Relaxed structures: SnGeSi4

In SnGeSi4, one Ge atom in 6 (next to 1 Ge and 3 Si) was replaced by P, Ga or In. All runs used one cell of 36 atoms, in which the atoms and the lattice relaxed.

SnGeSi4 (P3m1), relaxed in r2SCAN:
{"group": "P3m1", "cell": {"a": 4.0, "c": 19.726}, "sites": [["Ge", "1c", "2/3", "1/3", 0.5868], ["Ge", "1c", "2/3", "1/3", 0.7106], ["Si", "1a", 0, 0, 0.2447], ["Si", "1a", 0, 0, 0.3644], ["Si", "1a", 0, 0, 0.7497], ["Si", "1b", "1/3", "2/3", 0.0508], ["Si", "1b", "1/3", "2/3", 0.4012], ["Si", "1b", "1/3", "2/3", 0.932], ["Si", "1c", "2/3", "1/3", 0.0879], ["Si", "1c", "2/3", "1/3", 0.2076], ["Sn", "1a", 0, 0, 0.8813], ["Sn", "1b", "1/3", "2/3", 0.533]]}

SnGeSi4 (P3m1), relaxed in HSE06:
{"group": "P3m1", "cell": {"a": 3.999, "c": 19.708}, "sites": [["Ge", "1c", "2/3", "1/3", 0.5865], ["Ge", "1c", "2/3", "1/3", 0.7106], ["Si", "1a", 0, 0, 0.2448], ["Si", "1a", 0, 0, 0.3645], ["Si", "1a", 0, 0, 0.7498], ["Si", "1b", "1/3", "2/3", 0.0507], ["Si", "1b", "1/3", "2/3", 0.4015], ["Si", "1b", "1/3", "2/3", 0.9318], ["Si", "1c", "2/3", "1/3", 0.0878], ["Si", "1c", "2/3", "1/3", 0.2075], ["Sn", "1a", 0, 0, 0.8813], ["Sn", "1b", "1/3", "2/3", 0.5331]]}

P substituting for Ge (next to 1 Ge and 3 Si) in SnGeSi4 (P3m1), 1 in 6, relaxed in r2SCAN:
{"group": "P31m", "cell": {"a": 6.923, "c": 19.639}, "sites": [["Ge", "1a", 0, 0, 0.4105], ["Ge", "2b", "1/3", "2/3", 0.2906], ["Ge", "2b", "1/3", "2/3", 0.4139], ["P", "1a", 0, 0, 0.2888], ["Si", "1a", 0, 0, 0.792], ["Si", "1a", 0, 0, 0.9124], ["Si", "2b", "1/3", "2/3", 0.7919], ["Si", "2b", "1/3", "2/3", 0.912], ["Si", "3c", 0, 0.3317, 0.5989], ["Si", "3c", 0, 0.3341, 0.9488], ["Si", "3c", 0, 0.335, 0.0683], ["Si", "3c", 0, 0.6662, 0.6352], ["Si", "3c", 0, 0.6664, 0.7554], ["Si", "3c", 0, 0.6739, 0.2511], ["Sn", "3c", 0, 0.3328, 0.4665], ["Sn", "3c", 0, 0.6694, 0.1191]]}

P substituting for Ge (next to 1 Ge and 3 Si) in SnGeSi4 (P3m1), 1 in 6, relaxed in PBEsol:
{"group": "P31m", "cell": {"a": 6.904, "c": 19.595}, "sites": [["Ge", "1a", 0, 0, 0.5897], ["Ge", "2b", "1/3", "2/3", 0.586], ["Ge", "2b", "1/3", "2/3", 0.7096], ["P", "1a", 0, 0, 0.7114], ["Si", "1a", 0, 0, 0.0877], ["Si", "1a", 0, 0, 0.2082], ["Si", "2b", "1/3", "2/3", 0.0882], ["Si", "2b", "1/3", "2/3", 0.2083], ["Si", "3c", 0, 0.3253, 0.7491], ["Si", "3c", 0, 0.3337, 0.2443], ["Si", "3c", 0, 0.334, 0.3646], ["Si", "3c", 0, 0.6646, 0.9322], ["Si", "3c", 0, 0.6658, 0.0518], ["Si", "3c", 0, 0.6685, 0.4005], ["Sn", "3c", 0, 0.3302, 0.881], ["Sn", "3c", 0, 0.6675, 0.5327]]}

P substituting for Ge (next to 1 Ge and 3 Si) in SnGeSi4 (P3m1), 1 in 6, relaxed in HSE06:
{"group": "P31m", "cell": {"a": 6.916, "c": 19.625}, "sites": [["Ge", "1a", 0, 0, 0.5895], ["Ge", "2b", "1/3", "2/3", 0.5859], ["Ge", "2b", "1/3", "2/3", 0.7095], ["P", "1a", 0, 0, 0.7113], ["Si", "1a", 0, 0, 0.0876], ["Si", "1a", 0, 0, 0.208], ["Si", "2b", "1/3", "2/3", 0.088], ["Si", "2b", "1/3", "2/3", 0.2081], ["Si", "3c", 0, 0.3256, 0.7491], ["Si", "3c", 0, 0.3336, 0.2445], ["Si", "3c", 0, 0.3338, 0.3648], ["Si", "3c", 0, 0.6648, 0.9317], ["Si", "3c", 0, 0.6659, 0.0513], ["Si", "3c", 0, 0.6684, 0.4011], ["Sn", "3c", 0, 0.3304, 0.8811], ["Sn", "3c", 0, 0.6673, 0.5333]]}

Ga substituting for Ge (next to 1 Ge and 3 Si) in SnGeSi4 (P3m1), 1 in 6, relaxed in r2SCAN:
{"group": "P31m", "cell": {"a": 6.905, "c": 19.833}, "sites": [["Ga", "1a", 0, 0, 0.7137], ["Ge", "1a", 0, 0, 0.5907], ["Ge", "2b", "1/3", "2/3", 0.5888], ["Ge", "2b", "1/3", "2/3", 0.7128], ["Si", "1a", 0, 0, 0.0883], ["Si", "1a", 0, 0, 0.2072], ["Si", "2b", "1/3", "2/3", 0.0879], ["Si", "2b", "1/3", "2/3", 0.207], ["Si", "3c", 0, 0.3331, 0.3636], ["Si", "3c", 0, 0.3332, 0.2444], ["Si", "3c", 0, 0.3335, 0.749], ["Si", "3c", 0, 0.666, 0.4006], ["Si", "3c", 0, 0.6673, 0.0507], ["Si", "3c", 0, 0.6684, 0.9326], ["Sn", "3c", 0, 0.3357, 0.8798], ["Sn", "3c", 0, 0.6697, 0.5318]]}

Ga substituting for Ge (next to 1 Ge and 3 Si) in SnGeSi4 (P3m1), 1 in 6, relaxed in PBEsol:
{"group": "P31m", "cell": {"a": 6.886, "c": 19.792}, "sites": [["Ga", "1a", 0, 0, 0.7144], ["Ge", "1a", 0, 0, 0.5914], ["Ge", "2b", "1/3", "2/3", 0.5888], ["Ge", "2b", "1/3", "2/3", 0.713], ["Si", "1a", 0, 0, 0.0883], ["Si", "1a", 0, 0, 0.2073], ["Si", "2b", "1/3", "2/3", 0.0878], ["Si", "2b", "1/3", "2/3", 0.207], ["Si", "3c", 0, 0.3331, 0.3634], ["Si", "3c", 0, 0.3333, 0.2442], ["Si", "3c", 0, 0.3334, 0.7491], ["Si", "3c", 0, 0.666, 0.4002], ["Si", "3c", 0, 0.6673, 0.051], ["Si", "3c", 0, 0.6687, 0.9328], ["Sn", "3c", 0, 0.3361, 0.8798], ["Sn", "3c", 0, 0.6702, 0.5313]]}

Ga substituting for Ge (next to 1 Ge and 3 Si) in SnGeSi4 (P3m1), 1 in 6, relaxed in HSE06:
{"group": "P31m", "cell": {"a": 6.901, "c": 19.827}, "sites": [["Ga", "1a", 0, 0, 0.714], ["Ge", "1a", 0, 0, 0.5905], ["Ge", "2b", "1/3", "2/3", 0.5889], ["Ge", "2b", "1/3", "2/3", 0.7131], ["Si", "1a", 0, 0, 0.0883], ["Si", "1a", 0, 0, 0.2071], ["Si", "2b", "1/3", "2/3", 0.0878], ["Si", "2b", "1/3", "2/3", 0.2069], ["Si", "3c", 0, 0.333, 0.3633], ["Si", "3c", 0, 0.3333, 0.2442], ["Si", "3c", 0, 0.3342, 0.7495], ["Si", "3c", 0, 0.6659, 0.4003], ["Si", "3c", 0, 0.6673, 0.0508], ["Si", "3c", 0, 0.6685, 0.9327], ["Sn", "3c", 0, 0.3359, 0.8801], ["Sn", "3c", 0, 0.6696, 0.5313]]}

In substituting for Ge (next to 1 Ge and 3 Si) in SnGeSi4 (P3m1), 1 in 6, relaxed in r2SCAN:
{"group": "P31m", "cell": {"a": 6.94, "c": 19.899}, "sites": [["Ge", "1a", 0, 0, 0.4166], ["Ge", "2b", "1/3", "2/3", 0.2873], ["Ge", "2b", "1/3", "2/3", 0.4115], ["In", "1a", 0, 0, 0.2868], ["Si", "1a", 0, 0, 0.7928], ["Si", "1a", 0, 0, 0.9111], ["Si", "2b", "1/3", "2/3", 0.793], ["Si", "2b", "1/3", "2/3", 0.9119], ["Si", "3c", 0, 0.33, 0.0663], ["Si", "3c", 0, 0.332, 0.9486], ["Si", "3c", 0, 0.3355, 0.6006], ["Si", "3c", 0, 0.6495, 0.2483], ["Si", "3c", 0, 0.6671, 0.756], ["Si", "3c", 0, 0.6675, 0.6373], ["Sn", "3c", 0, 0.3348, 0.4697], ["Sn", "3c", 0, 0.6618, 0.1183]]}

In substituting for Ge (next to 1 Ge and 3 Si) in SnGeSi4 (P3m1), 1 in 6, relaxed in PBEsol:
{"group": "P31m", "cell": {"a": 6.919, "c": 19.857}, "sites": [["Ge", "1a", 0, 0, 0.416], ["Ge", "2b", "1/3", "2/3", 0.2872], ["Ge", "2b", "1/3", "2/3", 0.4115], ["In", "1a", 0, 0, 0.2862], ["Si", "1a", 0, 0, 0.7927], ["Si", "1a", 0, 0, 0.911], ["Si", "2b", "1/3", "2/3", 0.793], ["Si", "2b", "1/3", "2/3", 0.912], ["Si", "3c", 0, 0.3296, 0.0661], ["Si", "3c", 0, 0.3319, 0.9482], ["Si", "3c", 0, 0.3355, 0.601], ["Si", "3c", 0, 0.6499, 0.2481], ["Si", "3c", 0, 0.6671, 0.7562], ["Si", "3c", 0, 0.6676, 0.6374], ["Sn", "3c", 0, 0.3345, 0.4703], ["Sn", "3c", 0, 0.6614, 0.1182]]}

In substituting for Ge (next to 1 Ge and 3 Si) in SnGeSi4 (P3m1), 1 in 6, relaxed in HSE06:
{"group": "P31m", "cell": {"a": 6.933, "c": 19.891}, "sites": [["Ge", "1a", 0, 0, 0.5835], ["Ge", "2b", "1/3", "2/3", 0.5885], ["Ge", "2b", "1/3", "2/3", 0.713], ["In", "1a", 0, 0, 0.7134], ["Si", "1a", 0, 0, 0.0889], ["Si", "1a", 0, 0, 0.2071], ["Si", "2b", "1/3", "2/3", 0.088], ["Si", "2b", "1/3", "2/3", 0.2069], ["Si", "3c", 0, 0.3325, 0.3625], ["Si", "3c", 0, 0.3329, 0.2438], ["Si", "3c", 0, 0.3502, 0.7522], ["Si", "3c", 0, 0.6645, 0.3991], ["Si", "3c", 0, 0.668, 0.0515], ["Si", "3c", 0, 0.6701, 0.9338], ["Sn", "3c", 0, 0.3383, 0.882], ["Sn", "3c", 0, 0.6651, 0.5298]]}
